Computed properties of AgPt7Ge2 (Cm)

This crystal was derived from Pd4Ge (Cmmm) by replacing 87.5% of the Pd by Pt in an ordered pattern, then replacing Pd by Ag.

r2SCAN: meta-GGA DFT (our DFT code), gave the structure
HSE06: hybrid DFT (our DFT code), relaxed for itself
PBEsol: plane-wave DFT (our DFT code), relaxed for itself

Computing times, on virtual CPUs of a shared AMD EPYC server
Method | k-points | One run
r2SCAN (our DFT code) | 7×6×6 | 3.4 min on 1 CPU
PBEsol (our DFT code) | 7×6×6 | 1.7 min on 1 CPU
r2SCAN+rVV10 (our DFT code) | 7×6×6 | 94 s on 1 CPU
SCAN+rVV10 (VASP) | 7×6×6 | not given
HSE06 (our DFT code) | 7×6×6 | 1.7 min on 8 CPUs
One run is the wall time to compute the 10-atom cell from scratch, at fixed geometry with those k-points, plus any analysis of its bands, orbitals and charges, which differs between methods.

HSE06 tends to make a metal's bands too wide and its moments too large, so a GGA is often nearer to measurement. The density of states is a broadened average over interpolated bands, and can be 20% or more from the value at the Fermi level itself.

The crystal is monoclinic (Cm). Its primitive cell in extended XYZ format, in Å:
10
Lattice="1.9689 -5.1854 0 3.9291 -0.0034 4.0061 -3.9291 0.0034 4.0061" pbc="T T T"
Ge 1.971 -5.152 7.903
Ge 1.971 -5.152 4.116
Pt -1.966 -1.52 3.999
Pt 1.963 -1.524 4.013
Pt 0.005 -3.63 4.022
Pt 3.934 -3.633 3.99
Pt 1.971 -3.754 2.003
Pt 1.963 -3.575 6.009
Pt -0.039 -1.596 6.009
Ag 0.04 -1.576 2.003

Property | r2SCAN | HSE06 | PBEsol
Formation energy (eV/atom) | −0.210 | −0.304 | −0.183
Volume per atom (Å³) | 16.32 | 16.23 | 16.04
Bulk modulus (GPa) | n/a | n/a | 210
Density of states at E_F (states/eV per atom) | 0.48 | 0.39 | 0.50
Shear modulus (GPa) | n/a | n/a | 56
Debye temperature from elasticity (K) | n/a | n/a | 243

It has no band gap in r2SCAN, and the states at the Fermi level are mainly Pt d. It has none in HSE06 either. With 9×9×9 k-points in place of 7×6×6, r2SCAN gives a density of states at E_F of 0.44 states/eV per atom.

At 0 K, r2SCAN finds no imaginary vibration at the zone centre, though the machine-learned potential SevenNet-0 finds a vibration that is very soft or unstable.